Relaxed structures: CoCu2

Films of CoCu2 were cut with (001) or (110) faces. Each has the bulk's composition, and bare surfaces. Indices refer to the conventional cell of the ordered crystal (P2/m). On the cubic axes of the simpler crystal in which Co and Cu aren't told apart, (001) is of the type {111} and (110) is of the type {211}. The in-plane lattice was held at the bulk's, and all atoms relaxed.

The (110) surface of CoCu2 (P2/m), 8.5 Å film, spin-polarized, relaxed in r2SCAN:
24
Lattice="6.2177 -0.0319 0 -0.1679 5.0821 0 0 0 20.8861" pbc="T T F"
Cu 2.144 0.016 6.555
Co 2.111 2.613 6.631
Cu 0.093 1.176 7.193
Cu -0.008 3.733 7.201
Cu 4.228 2.346 7.822
Co 4.097 4.897 7.892
Cu 2.158 1.214 8.656
Co 2.125 3.772 8.652
Cu 0.018 2.393 9.348
Cu -0.048 4.936 9.367
Co 4.162 1.016 10.062
Cu 4.138 3.547 10.062
Cu 2.049 2.385 10.824
Co 2.025 4.916 10.824
Cu 0.018 1.028 11.52
Cu -0.049 3.571 11.538
Co 4.062 2.16 12.234
Cu 4.03 4.718 12.23
Co 2.09 1.035 12.994
Cu 1.959 3.586 13.064
Cu -0.023 2.23 13.685
Cu -0.124 4.788 13.693
Cu 4.212 0.834 14.331
Co 4.076 3.319 14.255

The (110) surface of CoCu2 (P2/m), 8.5 Å film, spin-polarized, relaxed in PBEsol:
24
Lattice="6.1608 0 0 -0.1406 5.0369 0 0 0 20.8861" pbc="T T F"
Cu 2.053 0.018 6.607
Co 1.952 2.573 6.728
Cu -0.024 1.167 7.213
Cu 6.049 3.719 7.231
Cu 4.089 2.356 7.868
Co 3.986 4.889 8.003
Cu 2.074 1.174 8.698
Co 2.078 3.711 8.653
Cu -0.01 2.365 9.353
Cu -0.053 4.873 9.388
Co 4.11 0.999 10.053
Cu 4.101 3.523 10.084
Cu 2.06 2.388 10.803
Co 2.05 4.913 10.834
Cu 0.053 1.038 11.499
Cu 0.01 3.547 11.533
Co 4.083 2.201 12.233
Cu 4.087 4.738 12.188
Co 2.175 1.022 12.883
Cu 2.071 3.555 13.019
Cu 0.112 2.193 13.655
Cu 0.024 4.745 13.673
Co 4.209 3.338 14.159
Cu 4.248 0.857 14.279
